Relaxed structures: InGaS2

Biaxial strain was applied to InGaS2 in the (0001) plane. Positive strain is tensile. The atoms and the rest of the lattice relaxed, so that the only stress is the imposed one.

InGaS2 (P-3m1), relaxed in PBE+D3 (CP2K):
{"group": "P-3m1", "cell": {"a": 3.75, "c": 16.017}, "sites": [["Ga", "2d", "1/3", "2/3", 0.1644], ["In", "2d", "1/3", "2/3", 0.3285], ["S", "2d", "1/3", "2/3", 0.5923], ["S", "2d", "1/3", "2/3", 0.9002]]}

InGaS2 (P-3m1), -1.5% biaxial strain in the (0001) plane, relaxed in PBE+D3(BJ) (VASP):
{"group": "P-3m1", "cell": {"a": 3.667, "c": 16.007}, "sites": [["Ga", "2d", "1/3", "2/3", 0.1619], ["In", "2d", "1/3", "2/3", 0.3258], ["S", "2d", "1/3", "2/3", 0.5926], ["S", "2d", "1/3", "2/3", 0.9042]]}

InGaS2 (P-3m1), -1.5% biaxial strain in the (0001) plane, relaxed in PBE+D3 (CP2K):
{"group": "P-3m1", "cell": {"a": 3.698, "c": 16.064}, "sites": [["Ga", "2d", "1/3", "2/3", 0.1606], ["In", "2d", "1/3", "2/3", 0.3245], ["S", "2d", "1/3", "2/3", 0.5945], ["S", "2d", "1/3", "2/3", 0.9048]]}

InGaS2 (P-3m1), -0.75% biaxial strain in the (0001) plane, relaxed in PBE+D3(BJ) (VASP):
{"group": "P-3m1", "cell": {"a": 3.695, "c": 15.942}, "sites": [["Ga", "2d", "1/3", "2/3", 0.1616], ["In", "2d", "1/3", "2/3", 0.3262], ["S", "2d", "1/3", "2/3", 0.593], ["S", "2d", "1/3", "2/3", 0.9041]]}

InGaS2 (P-3m1), -0.75% biaxial strain in the (0001) plane, relaxed in PBE+D3 (CP2K):
{"group": "P-3m1", "cell": {"a": 3.726, "c": 16.067}, "sites": [["Ga", "2d", "1/3", "2/3", 0.1642], ["In", "2d", "1/3", "2/3", 0.3278], ["S", "2d", "1/3", "2/3", 0.5924], ["S", "2d", "1/3", "2/3", 0.9008]]}

InGaS2 (P-3m1), +0.75% biaxial strain in the (0001) plane, relaxed in PBE+D3(BJ) (VASP):
{"group": "P-3m1", "cell": {"a": 3.751, "c": 15.801}, "sites": [["Ga", "2d", "1/3", "2/3", 0.1606], ["In", "2d", "1/3", "2/3", 0.3269], ["S", "2d", "1/3", "2/3", 0.5936], ["S", "2d", "1/3", "2/3", 0.9039]]}

InGaS2 (P-3m1), +1.5% biaxial strain in the (0001) plane, relaxed in PBE+D3(BJ) (VASP):
{"group": "P-3m1", "cell": {"a": 3.779, "c": 15.729}, "sites": [["Ga", "2d", "1/3", "2/3", 0.1602], ["In", "2d", "1/3", "2/3", 0.3273], ["S", "2d", "1/3", "2/3", 0.5939], ["S", "2d", "1/3", "2/3", 0.9038]]}

InGaS2 (P-3m1), +1.5% biaxial strain in the (0001) plane, relaxed in PBE+D3 (CP2K):
{"group": "P-3m1", "cell": {"a": 3.811, "c": 15.778}, "sites": [["Ga", "2d", "1/3", "2/3", 0.1604], ["In", "2d", "1/3", "2/3", 0.3274], ["S", "2d", "1/3", "2/3", 0.5945], ["S", "2d", "1/3", "2/3", 0.903]]}

InGaS2 (P-3m1), +1.5% biaxial strain in the (0001) plane, other dimensions held, relaxed in PBE+D3(BJ) (VASP):
{"group": "P-3m1", "cell": {"a": 3.779, "c": 15.872}, "sites": [["Ga", "2d", "1/3", "2/3", 0.161], ["In", "2d", "1/3", "2/3", 0.3269], ["S", "2d", "1/3", "2/3", 0.5949], ["S", "2d", "1/3", "2/3", 0.9026]]}

InGaS2 (P-3m1), +1.5% biaxial strain in the (0001) plane, other dimensions held, relaxed in PBE+D3 (CP2K):
{"group": "P-3m1", "cell": {"a": 3.811, "c": 15.869}, "sites": [["Ga", "2d", "1/3", "2/3", 0.1568], ["In", "2d", "1/3", "2/3", 0.3236], ["S", "2d", "1/3", "2/3", 0.5983], ["S", "2d", "1/3", "2/3", 0.9058]]}
